Relaxed structures: Pb3ZnSTe3

In Pb3ZnSTe3, every Zn atom was replaced by Cd or Hg. Each began in the structure of Pb3ZnSTe3, and the atoms and the lattice relaxed within its symmetry.

Pb3CdSTe3 (Amm2), relaxed in PBEsol (our DFT code):
{"group": "Amm2", "cell": {"a": 4.489, "b": 11.98, "c": 9.356}, "sites": [["Cd", "2a", 0, 0, 0.8225], ["Pb", "2a", 0, 0, 0.2768], ["Pb", "4e", 0.5, 0.2329, 0.4916], ["S", "2b", 0.5, 0, 0.4574], ["Te", "2b", 0.5, 0, 0.0094], ["Te", "4d", 0, 0.2265, 0.7253]]}

Pb3CdSTe3 (Amm2), relaxed in HSE06 (VASP):
{"group": "Amm2", "cell": {"a": 4.522, "b": 12.07, "c": 9.695}, "sites": [["Cd", "2a", 0, 0, 0.8276], ["Pb", "2a", 0, 0, 0.2718], ["Pb", "4e", 0.5, 0.2303, 0.5005], ["S", "2b", 0.5, 0, 0.4452], ["Te", "2b", 0.5, 0, 0.0075], ["Te", "4d", 0, 0.224, 0.7234]]}

Pb3HgSTe3 (Amm2), relaxed in PBEsol (our DFT code):
{"group": "Amm2", "cell": {"a": 4.5, "b": 11.921, "c": 9.42}, "sites": [["Hg", "2a", 0, 0, 0.8266], ["Pb", "2a", 0, 0, 0.2748], ["Pb", "4e", 0.5, 0.2323, 0.4919], ["S", "2b", 0.5, 0, 0.4523], ["Te", "2b", 0.5, 0, 0.0152], ["Te", "4d", 0, 0.2256, 0.7237]]}

Pb3HgSTe3 (Amm2), relaxed in HSE06 (VASP):
{"group": "Amm2", "cell": {"a": 4.526, "b": 12.01, "c": 9.781}, "sites": [["Hg", "2a", 0, 0, 0.8313], ["Pb", "2a", 0, 0, 0.2696], ["Pb", "4e", 0.5, 0.2293, 0.5016], ["S", "2b", 0.5, 0, 0.4402], ["Te", "2b", 0.5, 0, 0.0115], ["Te", "4d", 0, 0.2225, 0.7221]]}

Pb3CdSTe3 (Amm2), held on the lattice of Pb3ZnSTe3, relaxed in r2SCAN (our DFT code):
{"group": "Amm2", "cell": {"a": 4.432, "b": 11.869, "c": 9.89}, "sites": [["Cd", "2a", 0, 0, 0.8283], ["Pb", "2a", 0, 0, 0.2698], ["Pb", "4e", 0.5, 0.2304, 0.502], ["S", "2b", 0.5, 0, 0.4438], ["Te", "2b", 0.5, 0, 0.0094], ["Te", "4d", 0, 0.2231, 0.7224]]}

Pb3CdSTe3 (Amm2), held on the lattice of Pb3ZnSTe3, relaxed in PBEsol (our DFT code):
{"group": "Amm2", "cell": {"a": 4.401, "b": 11.78, "c": 9.532}, "sites": [["Cd", "2a", 0, 0, 0.825], ["Pb", "2a", 0, 0, 0.2749], ["Pb", "4e", 0.5, 0.2332, 0.492], ["S", "2b", 0.5, 0, 0.4549], ["Te", "2b", 0.5, 0, 0.0129], ["Te", "4d", 0, 0.2257, 0.7242]]}

Pb3CdSTe3 (Amm2), held on the lattice of Pb3ZnSTe3, relaxed in HSE06 (VASP):
{"group": "Amm2", "cell": {"a": 4.432, "b": 11.86, "c": 9.856}, "sites": [["Cd", "2a", 0, 0, 0.8289], ["Pb", "2a", 0, 0, 0.2698], ["Pb", "4e", 0.5, 0.2304, 0.5015], ["S", "2b", 0.5, 0, 0.4429], ["Te", "2b", 0.5, 0, 0.0102], ["Te", "4d", 0, 0.2235, 0.7227]]}
